Relaxed structures: InGa3N3As

In InGa3N3As, every In atom was replaced by Sc or Sb. Each began in the structure of InGa3N3As, and the atoms and the lattice relaxed within its symmetry.

ScGa3N3As (P3m1), relaxed in PBEsol (our DFT code):
{"group": "P3m1", "cell": {"a": 3.458, "c": 11.214}, "sites": [["As", "1b", "1/3", "2/3", 0.6833], ["Ga", "1b", "1/3", "2/3", 0.462], ["Ga", "1c", "2/3", "1/3", 0.243], ["Ga", "1c", "2/3", "1/3", 0.7874], ["N", "1b", "1/3", "2/3", 0.1971], ["N", "1c", "2/3", "1/3", 0.4184], ["N", "1c", "2/3", "1/3", 0.9594], ["Sc", "1b", "1/3", "2/3", 0.0095]]}

ScGa3N3As (P3m1), relaxed in HSE06 (our DFT code):
{"group": "P3m1", "cell": {"a": 3.47, "c": 11.214}, "sites": [["As", "1b", "1/3", "2/3", 0.6838], ["Ga", "1b", "1/3", "2/3", 0.4632], ["Ga", "1c", "2/3", "1/3", 0.2439], ["Ga", "1c", "2/3", "1/3", 0.7859], ["N", "1b", "1/3", "2/3", 0.1972], ["N", "1c", "2/3", "1/3", 0.4186], ["N", "1c", "2/3", "1/3", 0.9585], ["Sc", "1b", "1/3", "2/3", 0.0089]]}

SbGa3N3As (P3m1), relaxed in r2SCAN (our DFT code):
{"group": "P3m1", "cell": {"a": 3.305, "c": 13.801}, "sites": [["As", "1b", "1/3", "2/3", 0.6688], ["Ga", "1b", "1/3", "2/3", 0.4329], ["Ga", "1c", "2/3", "1/3", 0.2722], ["Ga", "1c", "2/3", "1/3", 0.7752], ["N", "1b", "1/3", "2/3", 0.2643], ["N", "1c", "2/3", "1/3", 0.4323], ["N", "1c", "2/3", "1/3", 0.9136], ["Sb", "1b", "1/3", "2/3", 0.0007]]}

SbGa3N3As (P3m1), relaxed in PBEsol (our DFT code):
{"group": "P3m1", "cell": {"a": 3.292, "c": 13.496}, "sites": [["As", "1b", "1/3", "2/3", 0.6637], ["Ga", "1b", "1/3", "2/3", 0.4349], ["Ga", "1c", "2/3", "1/3", 0.2685], ["Ga", "1c", "2/3", "1/3", 0.7763], ["N", "1b", "1/3", "2/3", 0.2599], ["N", "1c", "2/3", "1/3", 0.4322], ["N", "1c", "2/3", "1/3", 0.917], ["Sb", "1b", "1/3", "2/3", 0.0075]]}

SbGa3N3As (P3m1), relaxed in SCAN+rVV10 (VASP):
{"group": "P3m1", "cell": {"a": 3.293, "c": 13.404}, "sites": [["As", "1b", "1/3", "2/3", 0.6639], ["Ga", "1b", "1/3", "2/3", 0.4359], ["Ga", "1c", "2/3", "1/3", 0.2689], ["Ga", "1c", "2/3", "1/3", 0.7749], ["N", "1b", "1/3", "2/3", 0.2593], ["N", "1c", "2/3", "1/3", 0.4322], ["N", "1c", "2/3", "1/3", 0.9167], ["Sb", "1b", "1/3", "2/3", 0.0082]]}

SbGa3N3As (P3m1), relaxed in HSE06 (our DFT code):
{"group": "P3m1", "cell": {"a": 3.288, "c": 14.322}, "sites": [["As", "1b", "1/3", "2/3", 0.6741], ["Ga", "1b", "1/3", "2/3", 0.4275], ["Ga", "1c", "2/3", "1/3", 0.2729], ["Ga", "1c", "2/3", "1/3", 0.7799], ["N", "1b", "1/3", "2/3", 0.266], ["N", "1c", "2/3", "1/3", 0.4296], ["N", "1c", "2/3", "1/3", 0.9131], ["Sb", "1b", "1/3", "2/3", 0.9967]]}
